Relaxed structures: HFeO2

In HFeO2, every O atom was replaced by S or Se. Each began in the structure of HFeO2, and the atoms and the lattice relaxed within its symmetry.

HFeS2 (Cmcm), spin-polarized, unstable to distortion according to a learned potential, relaxed in PBEsol (VASP):
{"group": "Cmcm", "cell": {"a": 3.328, "b": 14.665, "c": 4.366}, "sites": [["Fe", "4c", 0, 0.3231, 0.25], ["H", "4a", 0, 0, 0], ["S", "4c", 0, 0.082, 0.75], ["S", "4c", 0, 0.2843, 0.75]]}
